Tetragonal FePdNi2N from first principles

The starting structure is a calculated one from the Alexandria database (agm001617184).

Method
The geometry is from PBEsol (VASP, 520 eV cutoff) under symmetry constraints. Single-point runs followed with r2SCAN (Quantum ESPRESSO). Values from the machine-learned potential MACE-MPA-0 and TM (VASP) follow a separate relaxation.

Computing times, on virtual CPUs of a shared AMD EPYC server
Method | k-points | One run
PBEsol (VASP) | 9×9×9 | not given
r2SCAN (Quantum ESPRESSO) | 9×9×9 | 5.9 min on 16 CPUs
TM (VASP) | 9×9×9 | not given
RPA@PBEsol (VASP) | n/a | not given
MACE-MPA-0 | n/a | under 1 s on 1 CPU
One run is the wall time to compute the 5-atom cell from scratch, at fixed geometry with those k-points, plus any analysis of its bands, orbitals and charges, which differs between methods. The RPA's time for a cell covers about twenty starts of its program, on the primitive cell and several k-meshes, which count as one run.

TM is Tao and Mo's meta-GGA, which comes from an expansion of the density matrix. The density of states is a broadened average over interpolated bands, and can be 20% or more from the value at the Fermi level itself. Bulk FePdNi2N was computed with parallel spins. At its relaxed geometry under PBEsol, the lower of two antiparallel starts ends within 15 meV per magnetic atom, so the true order is left open.

Structure
The crystal is tetragonal (P4/mmm). Its primitive cell in extended XYZ format, in Å:
5
Lattice="3.7556 0 0 0 3.7556 0 0 0 3.7923" pbc="T T T"
N 0 0 1.896
Fe 0 0 0
Ni 0 1.878 1.896
Ni 1.878 0 1.896
Pd 1.878 1.878 0

Properties
Property | Method and value
Formation energy (eV/atom) | PBEsol gives −0.134, MACE-MPA-0 gives −0.075, TM gives −0.080
Spin moment per atom (μB) | PBEsol gives 0.77, r2SCAN gives 0.86, TM gives 0.81
Volume per atom (Å³) | PBEsol gives 10.70, MACE-MPA-0 gives 11.02, TM gives 10.85
Bulk modulus (GPa) | MACE-MPA-0 gives 178
Density of states at E_F (states/eV per atom) | PBEsol gives 0.87, r2SCAN gives 0.57, TM gives 0.74

It has no band gap in PBEsol, and the states at the Fermi level are mainly Ni d and Fe d. The hybrid HSE06 in the program VASP has no result, as it failed a test of convergence. PBEsol+DMFT in the program w2dynamics has no result, as it moved more charge than its fixed density allows.

Stability
At 0 K, MACE-MPA-0 finds no imaginary vibration in a supercell of 40 atoms. The RPA's numerical error is about 5 meV per atom in a crystal with a clear gap and 15 in one without (40 in a magnetic metal), or at times three times that, so it doesn't resolve smaller differences. Its formation energies count from magnetic elements whose own energies can be 0.1 to 0.2 eV per atom off. In RPA@PBEsol (VASP), at the PBEsol geometry and so with some strain energy, this crystal's formation energy from the elements is −0.069 eV/atom.